Crystal record: Bi2InGaO6 (P-6m2)

This crystal was built from Sc2InGaO6 (P-6m2; itself made from ScGaO3 by substitution) by replacing Sc by Bi.

VASP relaxed the cell in PBEsol, with PBE PAW potentials (O, Ga_d, In_d, Bi_d), a 520 eV cutoff, Gaussian smearing of 0.02 eV. That geometry also served for r2SCAN (VASP). A copy was also relaxed with the machine-learned potential SevenNet-0.

Computing times, on virtual CPUs of a shared server
Method | k-points | One run
PBEsol (VASP) | 9×9×2 | 2 min on 1 CPU
r2SCAN (VASP) | 9×9×2 | 6.6 min on 1 CPU
SevenNet-0 | n/a | under 1 s on 1 CPU
One run is the wall time to compute the 10-atom cell from scratch, at fixed geometry with those k-points, plus any analysis of its bands, orbitals and charges, which differs between methods.

A machine-learned potential finds that this structure, once disturbed, distorts and gains at least 35 meV per atom. Spin-orbit coupling is left out of the properties listed below, though the crystal holds Bi.

The crystal is hexagonal (P-6m2). Its primitive cell in extended XYZ format, in Å:
10
Lattice="3.6748 0 0 -1.8374 3.1825 0 0 0 12.272" pbc="T T T"
O 1.837 1.061 4.015
O 0 0 6.136
O 1.837 1.061 8.257
O 0 0 0
O 0 2.122 10.417
O 0 2.122 1.855
Bi 0 0 2.92
Bi 0 0 9.352
Ga 0 2.122 0
In 1.837 1.061 6.136

At 0 K, SevenNet-0 finds it unstable, with imaginary vibration in a supercell of 40 atoms (down to 97i cm⁻¹).

Property | Method and value
Band gap (eV) | PBEsol gives 1.28, r2SCAN gives 1.64
Formation energy (eV/atom) | PBEsol gives −1.467, SevenNet-0 gives −1.443
Volume per atom (Å³) | PBEsol gives 14.35, SevenNet-0 gives 14.81
Bulk modulus (GPa) | SevenNet-0 gives 139
Harmonic-mean electron mass (m_e) | PBEsol gives 0.381
Harmonic-mean hole mass (m_e) | PBEsol gives 1.32

In PBEsol the gap is indirect; the valence edge is mainly O p and Bi s; the conduction edge is mainly Bi p.